Relaxed structures from a DFT study of Cr on Ga's site in GaAs (F-43m)

They can include metastable forms and reference structures, such as a clean host or a free molecule. Learned potentials proposed many of the starting structures, and made any amorphous part.

A periodic cell (As27CrGa26, charge -3, net moment 4 μB), relaxed in DD-RSH-CAM:
54
Lattice="-8.502 0 8.502 0 8.502 8.502 -8.502 8.502 0" pbc="T T T"
As -4.253 4.259 4.25
As -7.084 7.09 4.231
As -9.924 9.927 4.247
Ga -5.672 5.68 5.672
Ga -8.495 8.496 5.66
Ga -11.326 11.342 5.681
As -7.079 4.244 7.08
As -9.915 7.084 7.09
As -4.229 7.091 7.08
As -12.759 9.926 7.082
As -7.079 9.929 7.084
As -9.912 12.777 7.092
Ga -8.495 5.643 8.511
Ga -11.347 8.494 8.511
Ga -5.652 8.49 8.499
Ga -14.18 11.322 8.548
Ga -8.497 11.333 8.506
Ga -11.331 14.169 8.548
Cr -8.501 16.969 8.503
As -9.925 4.242 9.929
As -12.772 7.089 9.923
As -7.081 7.09 9.921
As -15.587 9.939 9.919
As -9.918 9.927 9.925
As -4.245 9.931 9.92
As -12.754 12.751 9.916
As -7.092 12.79 9.911
As -9.962 15.58 9.942
Ga -11.331 5.679 11.336
Ga -14.189 8.556 11.318
Ga -16.956 11.32 11.329
Ga -5.682 11.351 11.321
Ga -14.168 14.143 11.339
Ga -8.555 14.194 11.32
Ga -11.34 16.972 11.338
Ga -8.502 8.488 11.352
Ga -11.345 11.329 11.351
As -12.757 15.58 12.748
As -9.92 7.089 12.776
As -12.75 9.916 12.754
As -7.082 9.93 12.758
As -15.589 12.751 12.754
As -9.913 12.755 12.756
Ga -11.318 8.549 14.187
Ga -14.152 11.328 14.16
Ga -8.545 11.325 14.182
Ga -16.954 14.17 14.18
Ga -11.336 14.16 14.167
Ga -14.168 16.971 14.166
As -15.56 15.581 15.547
As -9.919 9.933 15.586
As -12.746 12.754 15.591
Ga -11.321 11.326 16.96
Ga -14.181 14.191 16.95

A periodic cell (As27CrGa26, charge +1, net moment 2 μB), relaxed in r2SCAN:
54
Lattice="-8.502 0 8.502 0 8.502 8.502 -8.502 8.502 0" pbc="T T T"
Ga -2.826 2.836 0.024
Ga -5.649 5.663 0.023
Ga -5.666 2.848 2.837
Ga -0.022 2.842 2.829
Ga -2.838 5.678 2.839
Ga -2.858 0.039 2.855
Ga -8.485 5.663 2.852
As -4.253 4.262 4.251
As -7.083 7.097 4.253
As -9.915 9.923 4.26
Ga -5.646 0.04 5.646
Ga -0.019 5.664 5.649
Ga -8.484 2.834 5.677
Ga -2.837 2.851 5.661
Ga -11.323 5.666 5.681
Ga -5.666 5.679 5.662
Ga -8.501 8.505 5.673
Ga -5.672 11.332 5.674
As -7.087 4.262 7.083
As -9.915 7.092 7.088
As -4.255 7.098 7.082
As -12.74 9.923 7.086
As -7.088 9.922 7.088
As -9.916 12.751 7.086
Ga -5.671 2.842 8.473
Ga -8.502 5.678 8.5
Ga -2.856 5.663 8.476
Ga -11.329 8.506 8.503
Ga -5.676 8.505 8.5
Ga -8.502 11.337 8.502
Cr -8.493 16.906 8.516
As -9.917 4.263 9.919
As -12.746 7.097 9.922
As -7.09 7.091 9.916
As -15.634 9.897 9.867
As -9.914 9.922 9.916
As -4.261 9.922 9.916
As -12.758 12.74 9.925
As -7.087 12.751 9.919
As -9.945 15.585 9.938
Ga -5.68 5.671 11.323
Ga -14.174 8.515 11.33
Ga -8.504 8.506 11.331
Ga -11.329 11.331 11.332
As -7.088 9.923 12.746
As -15.58 12.742 12.748
As -9.92 7.097 12.751
As -12.751 9.929 12.755
As -9.921 12.74 12.761
As -12.751 15.564 12.756
Ga -11.327 8.516 14.178
As -12.744 12.74 15.585
As -15.565 15.587 15.568
As -9.861 9.882 15.65
